Crystal record: Sc2Ag3 (I4/mmm)

The starting structure is a calculated one from the Alexandria database (agm003194911).

Method
Structure relaxed by r2SCAN in our DFT code. Relaxed separately: the hybrid HSE06 (our DFT code).

Computing times, on virtual CPUs of a shared AMD EPYC server
Method | k-points | One run
r2SCAN (our DFT code) | 10×10×10 | 46 s on 1 CPU
r2SCAN+D3(BJ)-ATM (our DFT code) | 10×10×10 | 41 s on 1 CPU
HSE06 (our DFT code) | 8×8×8 | 38 s on 6 CPUs
HISS (our DFT code) | 8×8×8 | 62 s on 6 CPUs
One run is the wall time to compute the 5-atom cell from scratch, at fixed geometry with those k-points, plus any analysis of its bands, orbitals and charges, which differs between methods.

The plasma energy is the unscreened one, from the bands' slopes on the Fermi surface, which was sampled on a fine grid of its own, and not on the k-mesh. It is not the plasmon's energy, which is shifted by transitions between bands. Among metals that have been measured, Drude fits to optical data mostly come within 10% of such values for simple and noble metals. They are up to about 40% lower for transition metals and their compounds, and lower still for strongly correlated ones. The mean over directions is a root mean square. The resistivity is only the part that phonons cause in a perfect, ordered crystal, by the Boltzmann equation with harmonic phonons and no thermal expansion. In tests, half of 74 compounds measured 1.1 to 2 times r2SCAN's value, or 1.2 to 2.1 times PBEsol's, in part from their defects. A quarter measured more, carbides often several times as much, and a few about a third less than was computed. The mean over directions is the inverse of the mean conductivity, and is near a polycrystal's value. HSE06 tends to make a metal's bands too wide and its moments too large, so a GGA is often nearer to measurement.

Properties
Property | Method and value
Formation energy (eV/atom) | r2SCAN gives −0.274, HSE06 gives −0.286
Volume per atom (Å³) | r2SCAN gives 19.16, HSE06 gives 19.42
Resistivity from phonons at 300 K (mean over directions), in μΩ cm | r2SCAN gives 22.4
Drude plasma energy (mean over directions), in eV | r2SCAN gives 4.22

It has no band gap in r2SCAN. It has none in HSE06 or HISS either. GAM in the program VASP disagrees on the formation energy, giving −0.056 eV/atom. Local-orbital LDA in the program SIESTA disagrees on the volume per atom, giving 17.74 Å³.

Stability
At 0 K, r2SCAN finds no imaginary vibration in a supercell of 320 atoms.

Structure
data_Sc2Ag3
_symmetry_space_group_name_H-M 'I4/mmm'
_symmetry_Int_Tables_number 139
_cell_length_a 3.504
_cell_length_b 3.504
_cell_length_c 15.602
_cell_angle_alpha 90
_cell_angle_beta 90
_cell_angle_gamma 90
loop_
_atom_site_label
_atom_site_fract_x
_atom_site_fract_y
_atom_site_fract_z
Sc1 0 0 0.394
Ag1 0 0 0
Ag2 0 0 0.2024